Hexagonal InCr2Mn3O9 from first principles

The starting structure is that of InMnO3 (Cmc21), with the In on one of its sites replaced by Cr.

VASP relaxed the atoms and the lattice in PBE+U, with PBE PAW potentials (O, Cr_pv, Mn_pv, In_d), a 520 eV cutoff, Gaussian smearing of 0.05 eV, U = 3.7 eV on Cr d, U = 3.9 eV on Mn d and 5×5×2 k-points along the computed cell's own vectors. r2SCAN was run once at that geometry, with no U, from the same starting spins. Its potential for Cr has the 3p shell in the core. The spins are collinear and spin–orbit coupling is left out, so no moment has an orbital part. An atom's moment is the part within a sphere round it, so the atoms' moments needn't add up to the cell's. In a test, such moments on V to Ni lay typically 0.2 to 0.4 μB from measured ordered moments. In a test, a search of spin orders like the one below ended with antiparallel spins for three in four known antiferromagnets, and with parallel ones for seven in eight ferromagnets.

Computing times, on virtual CPUs of a shared Intel Xeon server
Method | k-points | Work | Runs | Total CPU time
PBE+U (VASP) | 5×5×2 | 1 cell of 30 atoms, relaxed | 6 | 5.1 h
r2SCAN (VASP) | 5×5×2 | 1 cell of 30 atoms, fixed geometry | 1 | 74 min
A total includes any relaxation, mostly from another method's geometry, and further runs for band edges, spin states, other properties or references, whose cells and meshes can differ.

In a metal, r2SCAN tends to overstate moments. The PBE+U formation energy is against the pure elements, each relaxed by the same method but with no U on Cr or Mn. It includes the fitted corrections of Wang et al. (2021) that the Materials Project uses: −0.687 eV for each O, −1.999 eV for each Cr and −1.668 eV for each Mn. In a test on known compounds, such values lay typically 0.05 eV per atom from measured enthalpies, and over 0.18 in one case of ten. It doesn't show whether the crystal is stable against other compounds.

Property | Method and value
Net spin moment of the 30-atom cell | PBE+U gives 36.00 μB, r2SCAN gives 36.00 μB
Formation energy | PBE+U gives −2.054 eV/atom
Volume | PBE+U gives 11.28 Å³ per atom

In PBE+U the state given has parallel spins, and no gap or one of under 0.1 eV. Its spins started with sizes of 4 μB on Cr and 5 μB on Mn. The crystal was first relaxed from a start with parallel spins, and two other patterns of signs were then tried at that geometry. The first state is the one given. The nearest other had antiparallel spins that cancel, and lay 3 meV per atom of Cr or Mn above it. So small a difference leaves the true order open. The relaxation kept the symmetry of the atoms and their starting spins. Any distortions of under 0.02 Å were then averaged out. The crystal started in the space group Cmc21 and ended in P63cm.

The crystal is hexagonal (P63cm). Its 30-atom cell in JSON:
{"lattice_angstrom": [[5.0445, -2.9124, 0.0], [5.0445, 2.9124, 0.0], [0.0, 0.0, 11.5185]], "species": ["O", "O", "O", "O", "O", "O", "O", "O", "O", "O", "O", "O", "O", "O", "O", "O", "O", "O", "Cr", "Cr", "Cr", "Cr", "Mn", "Mn", "Mn", "Mn", "Mn", "Mn", "In", "In"], "fractional": [[0.5, 0.5, 0.5316], [0.5, 0.5, 0.0316], [0.8333, 0.8333, 0.5006], [0.1667, 0.1667, 0.5006], [0.1667, 0.1667, 0.0006], [0.8333, 0.8333, 0.0006], [0.8348, 0.1652, 0.3376], [0.1652, 0.5, 0.3376], [0.5, 0.8348, 0.3376], [0.1652, 0.8348, 0.8376], [0.8348, 0.5, 0.8376], [0.5, 0.1652, 0.8376], [0.1329, 0.8671, 0.1772], [0.8671, 0.5, 0.1772], [0.5, 0.1329, 0.1772], [0.8671, 0.1329, 0.6772], [0.1329, 0.5, 0.6772], [0.5, 0.8671, 0.6772], [0.8333, 0.8333, 0.2602], [0.1667, 0.1667, 0.2602], [0.1667, 0.1667, 0.7602], [0.8333, 0.8333, 0.7602], [0.1592, 0.5, 0.507], [0.5, 0.8408, 0.507], [0.1592, 0.8408, 0.007], [0.8408, 0.1592, 0.507], [0.8408, 0.5, 0.007], [0.5, 0.1592, 0.007], [0.5, 0.5, 0.2401], [0.5, 0.5, 0.7401]]}

Spin moments in μB, in the same order of atoms:
PBE+U: 0.04 0.04 0.02 0.02 0.02 0.02 −0.11 −0.11 −0.11 −0.11 −0.11 −0.11 −0.11 −0.11 −0.11 −0.11 −0.11 −0.11 3.07 3.07 3.07 3.07 3.92 3.92 3.92 3.92 3.92 3.92 0.05 0.05
r2SCAN: 0.09 0.09 0.08 0.08 0.08 0.08 −0.07 −0.07 −0.07 −0.07 −0.07 −0.07 −0.08 −0.08 −0.08 −0.08 −0.08 −0.08 3.06 3.06 3.06 3.06 3.77 3.77 3.77 3.77 3.77 3.77 0.06 0.06